Crystal record: HgZn3Se3Te (Pmm2)

This crystal was modelled from CdZn3Se3Te (Pmm2; itself made from ZnSe by substitution) by replacing Cd by Hg.

Method
Structure relaxed by HSE06 in our DFT code. Also run on that structure: AM05+U (VASP; U = 7.5 eV on Zn d). Relaxed separately: r2SCAN (our DFT code) and the machine-learned potential PET-OMAD-S.

Computing times, on virtual CPUs of a shared AMD EPYC server
Method | k-points | One run
HSE06 (our DFT code) | 5×5×2 | 69 s on 2 CPUs
r2SCAN (our DFT code) | 6×6×2 | 54 s on 1 CPU
AM05+U (VASP) | 6×6×2 | not given
r2SCAN+rVV10 (VASP) | 6×6×2 | not given
MN15-L (VASP) | 6×6×2 | not given
HISS (our DFT code) | 5×5×2 | 70 s on 2 CPUs
PET-OMAD-S | n/a | under 1 s on 1 CPU
One run is the wall time to compute the 8-atom cell from scratch, at fixed geometry with those k-points, plus any analysis of its bands, orbitals and charges, which differs between methods. Semilocal runs correct the energies, forces and stresses of HSE06 (our DFT code) and HISS (our DFT code) for a coarse k-mesh, and a single run's time leaves them out.

Spin-orbit coupling is left out of the properties listed below, though the crystal holds Hg and Te. The HSE06 k-mesh is coarse, which can put its gap about 0.05 eV off.

Structure
Orthorhombic, Pmm2 (No. 25), with a = 4.189 Å, b = 4.189 Å, c = 11.890 Å
Zn 1a (0, 0, 0.0059), 1d (1/2, 1/2, 0.2358), 1a (0, 0, 0.5031)
Se 1c (1/2, 0, 0.1207), 1c (1/2, 0, 0.6171), 1b (0, 1/2, 0.8928)
Hg 1d (1/2, 1/2, 0.7551)
Te 1b (0, 1/2, 0.3695)

Hg has 4 Se at 2.66 Å.

Properties
Property | Method and value
Band gap (eV) | HSE06 gives 1.28, r2SCAN gives 0.82, AM05+U gives 0.57
Formation energy (eV/atom) | HSE06 gives −0.652, r2SCAN gives −0.607, PET-OMAD-S gives −0.470
Volume per atom (Å³) | HSE06 gives 26.08, r2SCAN gives 25.75, PET-OMAD-S gives 25.25
Bulk modulus (GPa) | PET-OMAD-S gives 56
Harmonic-mean electron mass (m_e) | r2SCAN gives 0.084, AM05+U gives 0.064
Harmonic-mean hole mass (m_e) | r2SCAN gives 0.20, AM05+U gives 0.16
Shear modulus (GPa) | PET-OMAD-S gives 23
Debye temperature from elasticity (K) | PET-OMAD-S gives 216

In HSE06 the gap is direct. The hybrid HISS in our DFT code disagrees on the band gap, giving 1.69 eV.

Stability
At 0 K, HSE06 finds no imaginary vibration at the zone centre.